Relaxed structures: GeSiO4

Biaxial strain was applied to GeSiO4 in the (001) plane. Positive strain is tensile. Indices refer to the conventional cell of the ordered crystal (C2). The atoms and the rest of the lattice relaxed, so that the only stress is the imposed one.

GeSiO4 (C2), +1.5% biaxial strain in the (001) plane, relaxed in PBE (Quantum ESPRESSO):
{"group": "C2", "cell": {"a": 5.246, "b": 8.934, "c": 8.499, "beta": 92.43}, "sites": [["Ge", "4c", 0.0288, 0.3328, 0.3071], ["O", "2a", 0, 0.7216, 0], ["O", "2b", 0, 0.3994, 0.5], ["O", "4c", 0.044, 0.4876, 0.8143], ["O", "4c", 0.1579, 0.7678, 0.7099], ["O", "4c", 0.1797, 0.1853, 0.746], ["Si", "4c", 0.0266, 0.666, 0.1828]]}

GeSiO4 (C2), +3% biaxial strain in the (001) plane, relaxed in PBE (Quantum ESPRESSO):
{"group": "C2", "cell": {"a": 5.324, "b": 9.066, "c": 8.473, "beta": 92.0}, "sites": [["Ge", "4c", 0.0259, 0.333, 0.3062], ["O", "2a", 0, 0.7196, 0], ["O", "2b", 0, 0.3989, 0.5], ["O", "4c", 0.0338, 0.4883, 0.8135], ["O", "4c", 0.1695, 0.7616, 0.7113], ["O", "4c", 0.1891, 0.192, 0.7445], ["Si", "4c", 0.0242, 0.6658, 0.1837]]}

GeSiO4 (C2), +4.5% biaxial strain in the (001) plane, relaxed in PBE (Quantum ESPRESSO):
{"group": "C2", "cell": {"a": 5.402, "b": 9.198, "c": 8.452, "beta": 91.55}, "sites": [["Ge", "4c", 0.0223, 0.3332, 0.3054], ["O", "2a", 0, 0.7173, 0], ["O", "2b", 0, 0.3981, 0.5], ["O", "4c", 0.0233, 0.4892, 0.8124], ["O", "4c", 0.1832, 0.7545, 0.7136], ["O", "4c", 0.2007, 0.1997, 0.7425], ["Si", "4c", 0.0209, 0.6657, 0.1846]]}

GeSiO4 (C2), +4.5% biaxial strain in the (001) plane, other dimensions held, relaxed in PBE (Quantum ESPRESSO):
{"group": "C2", "cell": {"a": 5.401, "b": 9.198, "c": 8.531, "beta": 92.94}, "sites": [["Ge", "4c", 0.0169, 0.3333, 0.3059], ["O", "2a", 0, 0.7144, 0], ["O", "2b", 0, 0.3957, 0.5], ["O", "4c", 0.0366, 0.4898, 0.8098], ["O", "4c", 0.1885, 0.758, 0.72], ["O", "4c", 0.2068, 0.1984, 0.7389], ["Si", "4c", 0.014, 0.6656, 0.1842]]}
